Relaxed structures: ScFe2Pt9

One point defect at a time was put into ScFe2Pt9: Pt vacancy (site 1 of 4); Pt vacancy (site 3 of 4). The perfect cell has 24 atoms. Its lattice was held, and the atoms relaxed.

ScFe2Pt9 (P4/mmm), spin-polarized, not the ground state, relaxed in PBEsol:
{"group": "P4/mmm", "cell": {"a": 3.891, "c": 11.689}, "sites": [["Fe", "2g", 0, 0, 0.3359], ["Pt", "1c", 0.5, 0.5, 0], ["Pt", "2e", 0, 0.5, 0.5], ["Pt", "2h", 0.5, 0.5, 0.3364], ["Pt", "4i", 0, 0.5, 0.1733], ["Sc", "1a", 0, 0, 0]]}

A neutral Pt vacancy (site 1 of 4) in ScFe2Pt9 (P4/mmm), 24-atom cell, spin-polarized, not the ground state, relaxed in r2SCAN:
{"group": "I4/mmm", "cell": {"a": 5.549, "c": 23.492}, "sites": [["Fe", "8g", 0, 0.5, 0.1676], ["Pt", "2b", 0, 0, 0.5], ["Pt", "4e", 0, 0, 0.1671], ["Pt", "4e", 0, 0, 0.3315], ["Pt", "8f", 0.25, 0.25, 0.25], ["Pt", "16m", 0.2484, 0.2484, 0.0861], ["Sc", "4c", 0, 0.5, 0]]}

A neutral Pt vacancy (site 1 of 4) in ScFe2Pt9 (P4/mmm), 24-atom cell, spin-polarized, not the ground state, relaxed in PBEsol:
{"group": "I4/mmm", "cell": {"a": 5.502, "c": 23.378}, "sites": [["Fe", "8g", 0, 0.5, 0.1675], ["Pt", "2b", 0, 0, 0.5], ["Pt", "4e", 0, 0, 0.1674], ["Pt", "4e", 0, 0, 0.3312], ["Pt", "8f", 0.25, 0.25, 0.25], ["Pt", "16m", 0.2486, 0.2486, 0.0863], ["Sc", "4c", 0, 0.5, 0]]}

A neutral Pt vacancy (site 3 of 4) in ScFe2Pt9 (P4/mmm), 24-atom cell, spin-polarized, not the ground state, relaxed in r2SCAN:
{"group": "I4mm", "cell": {"a": 5.549, "c": 23.492}, "sites": [["Fe", "4b", 0, 0.5, 0.1681], ["Fe", "4b", 0, 0.5, 0.3305], ["Pt", "2a", 0, 0, 0.002], ["Pt", "2a", 0, 0, 0.3304], ["Pt", "2a", 0, 0, 0.5004], ["Pt", "2a", 0, 0, 0.668], ["Pt", "2a", 0, 0, 0.8308], ["Pt", "8c", 0.2461, 0.2461, 0.0895], ["Pt", "8c", 0.2466, 0.2466, 0.2475], ["Pt", "8c", 0.2496, 0.2496, 0.9131], ["Sc", "4b", 0, 0.5, 0.0013]]}

A neutral Pt vacancy (site 3 of 4) in ScFe2Pt9 (P4/mmm), 24-atom cell, spin-polarized, not the ground state, relaxed in PBEsol:
{"group": "I4mm", "cell": {"a": 5.502, "c": 23.378}, "sites": [["Fe", "4b", 0, 0.5, 0.1681], ["Fe", "4b", 0, 0.5, 0.3306], ["Pt", "2a", 0, 0, 0.002], ["Pt", "2a", 0, 0, 0.3304], ["Pt", "2a", 0, 0, 0.5006], ["Pt", "2a", 0, 0, 0.6682], ["Pt", "2a", 0, 0, 0.8308], ["Pt", "8c", 0.2462, 0.2462, 0.0895], ["Pt", "8c", 0.2465, 0.2465, 0.2474], ["Pt", "8c", 0.2495, 0.2495, 0.9131], ["Sc", "4b", 0, 0.5, 0.0012]]}
